Relaxed structures: Pd2CuSn4

Shear strain was applied to Pd2CuSn4 between [0001] and [1-100]. The strain is the decrease of the right angle between them, in hundredths of a radian. Indices refer to the conventional cell of the ordered crystal (R-3m). Only the atoms relaxed in the strained cells.

Pd2CuSn4 (R-3m), relaxed in HSEsol (our DFT code):
{"group": "R-3m", "cell": {"a": 4.253, "c": 26.958}, "sites": [["Cu", "3a", 0, 0, 0], ["Pd", "6c", 0, 0, 0.0956], ["Sn", "6c", 0, 0, 0.2003], ["Sn", "6c", 0, 0, 0.3797]]}

Pd2CuSn4 (R-3m), +1.8% shear strain between [0001] and [1-100], relaxed in r2SCAN (our DFT code):
{"group": "C2/m", "cell": {"a": 7.455, "b": 4.304, "c": 9.363, "beta": 104.36}, "sites": [["Cu", "2a", 0, 0, 0], ["Pd", "4i", 0.0966, 0, 0.2859], ["Sn", "4i", 0.1191, 0.5, 0.8628], ["Sn", "4i", 0.2004, 0, 0.6011]]}

Pd2CuSn4 (R-3m), +1.8% shear strain between [0001] and [1-100], relaxed in PBEsol (our DFT code):
{"group": "C2/m", "cell": {"a": 7.423, "b": 4.285, "c": 9.289, "beta": 104.41}, "sites": [["Cu", "2a", 0, 0, 0], ["Pd", "4i", 0.0965, 0, 0.2857], ["Sn", "4i", 0.1194, 0.5, 0.8631], ["Sn", "4i", 0.2007, 0, 0.6018]]}

Pd2CuSn4 (R-3m), +1.8% shear strain between [0001] and [1-100], relaxed in HSEsol (our DFT code):
{"group": "C2/m", "cell": {"a": 7.367, "b": 4.253, "c": 9.271, "beta": 104.33}, "sites": [["Cu", "2a", 0, 0, 0], ["Pd", "4i", 0.097, 0, 0.287], ["Sn", "4i", 0.1185, 0.5, 0.8607], ["Sn", "4i", 0.2003, 0, 0.6009]]}

Pd2CuSn4 (R-3m), +1.8% shear strain between [0001] and [1-100], relaxed in WC (SIESTA):
{"group": "C2/m", "cell": {"a": 7.489, "b": 4.324, "c": 9.324, "beta": 104.5}, "sites": [["Cu", "2a", 0, 0, 0], ["Pd", "4i", 0.0958, 0, 0.2843], ["Sn", "4i", 0.1197, 0.5, 0.8633], ["Sn", "4i", 0.201, 0, 0.6022]]}

Pd2CuSn4 (R-3m), +3.6% shear strain between [0001] and [1-100], relaxed in r2SCAN (our DFT code):
{"group": "C2/m", "cell": {"a": 7.456, "b": 4.304, "c": 9.321, "beta": 103.39}, "sites": [["Cu", "2a", 0, 0, 0], ["Pd", "4i", 0.098, 0, 0.2859], ["Sn", "4i", 0.117, 0.5, 0.8626], ["Sn", "4i", 0.2005, 0, 0.6012]]}

Pd2CuSn4 (R-3m), +3.6% shear strain between [0001] and [1-100], relaxed in PBEsol (our DFT code):
{"group": "C2/m", "cell": {"a": 7.424, "b": 4.285, "c": 9.247, "beta": 103.45}, "sites": [["Cu", "2a", 0, 0, 0], ["Pd", "4i", 0.0976, 0, 0.2857], ["Sn", "4i", 0.1176, 0.5, 0.8629], ["Sn", "4i", 0.2009, 0, 0.6019]]}

Pd2CuSn4 (R-3m), +3.6% shear strain between [0001] and [1-100], relaxed in HSEsol (our DFT code):
{"group": "C2/m", "cell": {"a": 7.368, "b": 4.253, "c": 9.229, "beta": 103.36}, "sites": [["Cu", "2a", 0, 0, 0], ["Pd", "4i", 0.0985, 0, 0.287], ["Sn", "4i", 0.1163, 0.5, 0.8604], ["Sn", "4i", 0.2003, 0, 0.601]]}

Pd2CuSn4 (R-3m), +3.6% shear strain between [0001] and [1-100], relaxed in WC (SIESTA):
{"group": "C2/m", "cell": {"a": 7.49, "b": 4.324, "c": 9.282, "beta": 103.53}, "sites": [["Cu", "2a", 0, 0, 0], ["Pd", "4i", 0.0965, 0, 0.2843], ["Sn", "4i", 0.1183, 0.5, 0.863], ["Sn", "4i", 0.2015, 0, 0.6023]]}

Pd2CuSn4 (R-3m), +5.4% shear strain between [0001] and [1-100], relaxed in r2SCAN (our DFT code):
{"group": "C2/m", "cell": {"a": 7.457, "b": 4.304, "c": 9.279, "beta": 102.42}, "sites": [["Cu", "2a", 0, 0, 0], ["Pd", "4i", 0.0991, 0, 0.2859], ["Sn", "4i", 0.1148, 0.5, 0.8621], ["Sn", "4i", 0.2007, 0, 0.6013]]}

Pd2CuSn4 (R-3m), +5.4% shear strain between [0001] and [1-100], relaxed in PBEsol (our DFT code):
{"group": "C2/m", "cell": {"a": 7.425, "b": 4.285, "c": 9.206, "beta": 102.48}, "sites": [["Cu", "2a", 0, 0, 0], ["Pd", "4i", 0.0987, 0, 0.2856], ["Sn", "4i", 0.1156, 0.5, 0.8625], ["Sn", "4i", 0.2012, 0, 0.602]]}

Pd2CuSn4 (R-3m), +5.4% shear strain between [0001] and [1-100], relaxed in HSEsol (our DFT code):
{"group": "C2/m", "cell": {"a": 7.37, "b": 4.253, "c": 9.188, "beta": 102.39}, "sites": [["Cu", "2a", 0, 0, 0], ["Pd", "4i", 0.0998, 0, 0.2871], ["Sn", "4i", 0.1137, 0.5, 0.8599], ["Sn", "4i", 0.2005, 0, 0.6012]]}

Pd2CuSn4 (R-3m), +5.4% shear strain between [0001] and [1-100], relaxed in HSE06 (our DFT code):
{"group": "C2/m", "cell": {"a": 7.45, "b": 4.3, "c": 9.296, "beta": 102.38}, "sites": [["Cu", "2a", 0, 0, 0], ["Pd", "4i", 0.1007, 0, 0.2876], ["Sn", "4i", 0.1126, 0.5, 0.8588], ["Sn", "4i", 0.1999, 0, 0.6012]]}

Pd2CuSn4 (R-3m), +5.4% shear strain between [0001] and [1-100], relaxed in WC (SIESTA):
{"group": "C2/m", "cell": {"a": 7.491, "b": 4.324, "c": 9.24, "beta": 102.56}, "sites": [["Cu", "2a", 0, 0, 0], ["Pd", "4i", 0.0972, 0, 0.2842], ["Sn", "4i", 0.1168, 0.5, 0.8629], ["Sn", "4i", 0.202, 0, 0.6024]]}
